Crystal record: Nb2PtNi (P21/m)

This crystal was modelled from Hf2PtNi (P21/m) by replacing Hf by Nb.

Method
Structure relaxed by r2SCAN in the program VASP. Relaxed separately: PBEsol (VASP) and the machine-learned potential PET-OMat-S.

Computing times, on virtual CPUs of a shared AMD EPYC server
Method | k-points | One run
r2SCAN (VASP) | 7×8×6 | not given
r2SCAN (GPAW) | 7×8×6 | 9.2 min on 8 CPUs
PBEsol (VASP) | 7×8×6 | not given
mBEEF (VASP) | 7×8×6 | not given
PET-OMat-S | n/a | under 1 s on 1 CPU
One run is the wall time to compute the 8-atom cell from scratch, at fixed geometry with those k-points, plus any analysis of its bands, orbitals and charges, which differs between methods.

The cell's proportions changed by 40% as it relaxed. The properties listed below are for a state with no moment on Ni. The density of states is a broadened average over interpolated bands, and can be 20% or more from the value at the Fermi level itself.

Structure
The crystal is monoclinic (P21/m). Its primitive cell in fractional coordinates:
a, b, c = 4.962, 4.53, 5.439 Å; α, β, γ = 90°, 93.72°, 90°
Ni 0.6674 0.75 0.2473
Ni 0.3326 0.25 0.7527
Nb 0.1743 0.75 0.4639
Nb 0.8257 0.25 0.5361
Nb 0.186 0.75 0.9647
Nb 0.814 0.25 0.0353
Pt 0.6622 0.75 0.7466
Pt 0.3378 0.25 0.2534

Properties
Property | Method and value
Formation energy (eV/atom) | r2SCAN gives −0.420, PBEsol gives −0.418, PET-OMat-S gives −0.390
Volume per atom (Å³) | r2SCAN gives 15.25, PBEsol gives 14.92, PET-OMat-S gives 15.59
Bulk modulus (GPa) | PET-OMat-S gives 196
Density of states at E_F (states/eV per atom) | r2SCAN gives 0.88, PBEsol gives 0.91

It has no band gap in r2SCAN, and the states at the Fermi level are mainly Nb d and Ni d. With 9×11×7 k-points in place of 7×8×6, r2SCAN gives a density of states at E_F of 0.97 states/eV per atom.

Stability
At 0 K, PET-OMat-S finds no imaginary vibration in a supercell of 64 atoms.